Relaxed structures: Y2Sc2InN5

In Y2Sc2InN5, one In atom in 4 was replaced by Sn, Hg or Pb. All runs used one cell of 40 atoms, in which the atoms and the lattice relaxed.

Sn substituting for In in Y2Sc2InN5 (R3m), 1 in 4, relaxed in r2SCAN (VASP):
{"group": "R3m", "cell": {"a": 6.652, "c": 40.426}, "sites": [["In", "9b", 0.1669, 0.3338, 0.6304], ["N", "3a", 0, 0, 0.2014], ["N", "3a", 0, 0, 0.3999], ["N", "3a", 0, 0, 0.597], ["N", "3a", 0, 0, 0.8047], ["N", "3a", 0, 0, 0.9965], ["N", "9b", 0.0017, 0.5008, 0.3994], ["N", "9b", 0.0084, 0.5042, 0.9956], ["N", "9b", 0.1669, 0.3338, 0.1381], ["N", "9b", 0.168, 0.3359, 0.5354], ["N", "9b", 0.1719, 0.3437, 0.9314], ["Sc", "3a", 0, 0, 0.5025], ["Sc", "3a", 0, 0, 0.8989], ["Sc", "9b", 0.1669, 0.3339, 0.8361], ["Sc", "9b", 0.1675, 0.335, 0.2324], ["Sn", "3a", 0, 0, 0.2971], ["Y", "3a", 0, 0, 0.1029], ["Y", "3a", 0, 0, 0.6982], ["Y", "9b", 0.0011, 0.5005, 0.6987], ["Y", "9b", 0.1668, 0.3336, 0.4361]]}

Sn substituting for In in Y2Sc2InN5 (R3m), 1 in 4, relaxed in PBEsol (VASP):
{"group": "R3m", "cell": {"a": 6.608, "c": 40.105}, "sites": [["In", "9b", 0.0005, 0.5002, 0.703], ["N", "3a", 0, 0, 0.0033], ["N", "3a", 0, 0, 0.1952], ["N", "3a", 0, 0, 0.4033], ["N", "3a", 0, 0, 0.6], ["N", "3a", 0, 0, 0.7987], ["N", "9b", 0.0005, 0.5003, 0.1951], ["N", "9b", 0.0025, 0.5012, 0.798], ["N", "9b", 0.0098, 0.5049, 0.4023], ["N", "9b", 0.1675, 0.335, 0.9338], ["N", "9b", 0.1707, 0.3413, 0.3375], ["Sc", "3a", 0, 0, 0.1011], ["Sc", "3a", 0, 0, 0.4975], ["Sc", "9b", 0.0005, 0.5002, 0.4972], ["Sc", "9b", 0.0019, 0.5009, 0.101], ["Sn", "3a", 0, 0, 0.703], ["Y", "3a", 0, 0, 0.3019], ["Y", "3a", 0, 0, 0.8971], ["Y", "9b", 0.0003, 0.5001, 0.8972], ["Y", "9b", 0.1672, 0.3345, 0.6346]]}

Hg substituting for In in Y2Sc2InN5 (R3m), 1 in 4, relaxed in r2SCAN (VASP):
{"group": "R3m", "cell": {"a": 6.697, "c": 40.341}, "sites": [["Hg", "3a", 0, 0, 0.7023], ["In", "9b", 0.1669, 0.3338, 0.0362], ["N", "3a", 0, 0, 0.0037], ["N", "3a", 0, 0, 0.1957], ["N", "3a", 0, 0, 0.4031], ["N", "3a", 0, 0, 0.6002], ["N", "3a", 0, 0, 0.7987], ["N", "9b", 0.0015, 0.5008, 0.5995], ["N", "9b", 0.0125, 0.5062, 0.0018], ["N", "9b", 0.167, 0.334, 0.5289], ["N", "9b", 0.1673, 0.3347, 0.1328], ["N", "9b", 0.1723, 0.3445, 0.7382], ["Sc", "3a", 0, 0, 0.1007], ["Sc", "3a", 0, 0, 0.4963], ["Sc", "9b", 0.0004, 0.5002, 0.4968], ["Sc", "9b", 0.1683, 0.3366, 0.4329], ["Y", "3a", 0, 0, 0.301], ["Y", "3a", 0, 0, 0.8976], ["Y", "9b", 0.0015, 0.5007, 0.3026], ["Y", "9b", 0.167, 0.334, 0.2306]]}

Hg substituting for In in Y2Sc2InN5 (R3m), 1 in 4, relaxed in PBEsol (VASP):
{"group": "R3m", "cell": {"a": 6.653, "c": 39.986}, "sites": [["Hg", "3a", 0, 0, 0.2977], ["In", "9b", 0.0005, 0.5002, 0.2972], ["N", "3a", 0, 0, 0.2013], ["N", "3a", 0, 0, 0.3998], ["N", "3a", 0, 0, 0.5966], ["N", "3a", 0, 0, 0.8044], ["N", "3a", 0, 0, 0.9964], ["N", "9b", 0.0008, 0.5004, 0.8045], ["N", "9b", 0.0014, 0.5007, 0.2004], ["N", "9b", 0.0108, 0.5054, 0.5948], ["N", "9b", 0.1674, 0.3349, 0.7339], ["N", "9b", 0.1728, 0.3455, 0.3317], ["Sc", "3a", 0, 0, 0.5039], ["Sc", "3a", 0, 0, 0.8993], ["Sc", "9b", 0.0036, 0.5018, 0.9005], ["Sc", "9b", 0.1668, 0.3337, 0.8366], ["Y", "3a", 0, 0, 0.1025], ["Y", "3a", 0, 0, 0.699], ["Y", "9b", 0.0007, 0.5003, 0.1029], ["Y", "9b", 0.1674, 0.3349, 0.0307]]}

Pb substituting for In in Y2Sc2InN5 (R3m), 1 in 4, relaxed in r2SCAN (VASP):
{"group": "R3m", "cell": {"a": 6.673, "c": 40.548}, "sites": [["In", "9b", 0.1668, 0.3336, 0.6304], ["N", "3a", 0, 0, 0.2014], ["N", "3a", 0, 0, 0.3999], ["N", "3a", 0, 0, 0.5971], ["N", "3a", 0, 0, 0.8047], ["N", "3a", 0, 0, 0.9965], ["N", "9b", 0.0003, 0.5001, 0.3999], ["N", "9b", 0.001, 0.5005, 0.5968], ["N", "9b", 0.1668, 0.3336, 0.138], ["N", "9b", 0.1668, 0.3336, 0.5349], ["N", "9b", 0.1676, 0.3351, 0.3302], ["Pb", "3a", 0, 0, 0.2971], ["Sc", "3a", 0, 0, 0.5024], ["Sc", "3a", 0, 0, 0.8988], ["Sc", "9b", 0.1669, 0.3337, 0.836], ["Sc", "9b", 0.168, 0.336, 0.232], ["Y", "3a", 0, 0, 0.1029], ["Y", "3a", 0, 0, 0.6988], ["Y", "9b", 0.0015, 0.5007, 0.699], ["Y", "9b", 0.1667, 0.3334, 0.4362]]}

Pb substituting for In in Y2Sc2InN5 (R3m), 1 in 4, relaxed in PBEsol (VASP):
{"group": "R3m", "cell": {"a": 6.628, "c": 40.219}, "sites": [["In", "9b", 0.1668, 0.3336, 0.6304], ["N", "3a", 0, 0, 0.2013], ["N", "3a", 0, 0, 0.4], ["N", "3a", 0, 0, 0.5967], ["N", "3a", 0, 0, 0.8048], ["N", "3a", 0, 0, 0.9967], ["N", "9b", 0.0003, 0.5002, 0.4], ["N", "9b", 0.0004, 0.5002, 0.5965], ["N", "9b", 0.1668, 0.3336, 0.1381], ["N", "9b", 0.1669, 0.3337, 0.5349], ["N", "9b", 0.1674, 0.3348, 0.3303], ["Pb", "3a", 0, 0, 0.297], ["Sc", "3a", 0, 0, 0.5024], ["Sc", "3a", 0, 0, 0.8987], ["Sc", "9b", 0.1669, 0.3338, 0.836], ["Sc", "9b", 0.1681, 0.3362, 0.2319], ["Y", "3a", 0, 0, 0.103], ["Y", "3a", 0, 0, 0.6989], ["Y", "9b", 0.0015, 0.5008, 0.699], ["Y", "9b", 0.1667, 0.3334, 0.4363]]}
